Relaxed structures: MgWSe4

In MgWSe4, a fraction x of the W atoms was replaced by Mo. Every composition used one cell of 12 atoms with 2 of these sites, and the atoms and the lattice relaxed.

MgWSe4 (C2/c), relaxed in SCAN+rVV10 (VASP):
{"group": "C2/c", "cell": {"a": 7.412, "b": 15.9, "c": 6.211, "beta": 124.93}, "sites": [["Mg", "4e", 0, 0.0682, 0.75], ["Se", "8f", 0.2229, 0.4545, 0.7271], ["Se", "8f", 0.2494, 0.3171, 0.2719], ["W", "4e", 0, 0.4097, 0.25]]}

MgWSe4 (C2/c), relaxed in vdW-DF-cx (SIESTA):
{"group": "C2/c", "cell": {"a": 7.447, "b": 15.541, "c": 6.288, "beta": 124.2}, "sites": [["Mg", "4e", 0, 0.0669, 0.75], ["Se", "8f", 0.221, 0.4502, 0.7257], ["Se", "8f", 0.2466, 0.3121, 0.2639], ["W", "4e", 0, 0.4086, 0.25]]}

Mg2MoWSe8 (C2), relaxed in rVV10 (our DFT code):
{"group": "C2", "cell": {"a": 7.508, "b": 15.605, "c": 6.311, "beta": 124.7}, "sites": [["Mg", "2a", 0, 0.9303, 0], ["Mg", "2b", 0, 0.0696, 0.5], ["Mo", "2b", 0, 0.5952, 0.5], ["Se", "4c", 0.2247, 0.5479, 0.9781], ["Se", "4c", 0.2247, 0.4519, 0.4763], ["Se", "4c", 0.2448, 0.31, 0.0083], ["Se", "4c", 0.2464, 0.6895, 0.5105], ["W", "2a", 0, 0.4062, 0]]}

Mg2MoWSe8 (C2), relaxed in SCAN+rVV10 (VASP):
{"group": "C2", "cell": {"a": 7.422, "b": 15.707, "c": 6.217, "beta": 124.95}, "sites": [["Mg", "2a", 0, 0.9321, 0], ["Mg", "2b", 0, 0.0676, 0.5], ["Mo", "2b", 0, 0.5927, 0.5], ["Se", "4c", 0.2226, 0.4535, 0.4762], ["Se", "4c", 0.223, 0.5462, 0.9786], ["Se", "4c", 0.2485, 0.3152, 0.0185], ["Se", "4c", 0.2495, 0.1845, 0.4794], ["W", "2a", 0, 0.4087, 0]]}

Mg2MoWSe8 (C2), relaxed in vdW-DF-cx (SIESTA):
{"group": "C2", "cell": {"a": 7.444, "b": 15.462, "c": 6.288, "beta": 124.25}, "sites": [["Mg", "2a", 0, 0.9334, 0], ["Mg", "2b", 0, 0.0663, 0.5], ["Mo", "2b", 0, 0.5929, 0.5], ["Se", "4c", 0.2201, 0.4497, 0.4751], ["Se", "4c", 0.221, 0.5503, 0.9772], ["Se", "4c", 0.247, 0.3111, 0.0136], ["Se", "4c", 0.248, 0.6885, 0.5146], ["W", "2a", 0, 0.4081, 0]]}

MgMoSe4 (C2/c), relaxed in rVV10 (our DFT code):
{"group": "C2/c", "cell": {"a": 7.512, "b": 15.475, "c": 6.312, "beta": 124.71}, "sites": [["Mg", "4e", 0, 0.069, 0.75], ["Mo", "4e", 0, 0.404, 0.25], ["Se", "8f", 0.2241, 0.4514, 0.7274], ["Se", "8f", 0.2459, 0.3091, 0.2577]]}

MgMoSe4 (C2/c), relaxed in SCAN+rVV10 (VASP):
{"group": "C2/c", "cell": {"a": 7.417, "b": 15.625, "c": 6.218, "beta": 124.98}, "sites": [["Mg", "4e", 0, 0.0673, 0.75], ["Mo", "4e", 0, 0.4068, 0.25], ["Se", "8f", 0.2228, 0.4532, 0.728], ["Se", "8f", 0.2499, 0.1856, 0.7314]]}

MgMoSe4 (C2/c), relaxed in vdW-DF-cx (SIESTA):
{"group": "C2/c", "cell": {"a": 7.444, "b": 15.33, "c": 6.286, "beta": 124.25}, "sites": [["Mg", "4e", 0, 0.0661, 0.75], ["Mo", "4e", 0, 0.4063, 0.25], ["Se", "8f", 0.2198, 0.4491, 0.7265], ["Se", "8f", 0.248, 0.3099, 0.263]]}
